Computed properties of La2Ni4ZnTl3 (P-4m2)

This crystal was built from La2Ni4ZnGa3 (P-4m2) by replacing Ga by Tl.

r2SCAN: meta-GGA DFT (VASP), gave the structure
PBEsol: plane-wave DFT (GPAW), relaxed for itself
MACE-MPA-0: machine-learned potential, relaxed for itself
MVS: meta-GGA DFT (VASP), at the r2SCAN geometry

Computing times, on virtual CPUs of a shared Intel Xeon server
Method | k-points | One run
r2SCAN (VASP) | 7×7×3 | not given
r2SCAN (GPAW) | 7×7×3 | 18 min on 8 CPUs
PBEsol (GPAW) | 7×7×3 | 2.5 min on 6 CPUs
MVS (VASP) | 7×7×3 | not given
SCAN (VASP) | 7×7×3 | not given
MACE-MPA-0 | n/a | under 1 s on 1 CPU
PBEsol+DMFT (w2dynamics) | 8×8×4 | not given
One run is the wall time to compute the 10-atom cell from scratch, at fixed geometry with those k-points, plus any analysis of its bands, orbitals and charges, which differs between methods. DMFT's k-points and times are for primitive cells, which can have fewer atoms, and one run covers its bands and all the iterations of its loop.

A machine-learned potential finds that this structure, once disturbed, distorts and gains at least 73 meV per atom. The properties listed below are for a state with no moment on Ni. MVS is the meta-GGA “made very simple”, a forerunner of SCAN. The density of states is a broadened average over interpolated bands, and can be 20% or more from the value at the Fermi level itself.

Tetragonal, P-4m2 (No. 115), with a = 4.594 Å, c = 9.629 Å
Ni 1a (0, 0, 0), 1b (1/2, 1/2, 0), 2g (1/2, 0, 0.394)
Zn 1c (1/2, 1/2, 1/2)
Tl 1d (0, 0, 1/2), 2g (1/2, 0, 0.129)
La 2g (0, 1/2, 0.237)

At 0 K, MACE-MPA-0 finds it unstable, with imaginary vibration at the zone centre (down to 50i cm⁻¹).

Property | r2SCAN | PBEsol | MACE-MPA-0 | MVS
Formation energy (eV/atom) | −0.164 | −0.169 | −0.152 | n/a
Volume per atom (Å³) | 20.32 | 19.78 | 21.11 | n/a
Density of states at E_F (states/eV per atom) | 0.82 | 0.81 | n/a | 0.89

It has no band gap in r2SCAN. Dynamical mean-field theory (PBEsol+DMFT in w2dynamics; U = 8.5 eV and J = 0.93 eV on Ni d; no 4f states) describes the paramagnet at 600 K. Such results depend on U and J. The paramagnet is a Fermi liquid. It has a mass enhancement of 1.3 and no large unscreened d moment.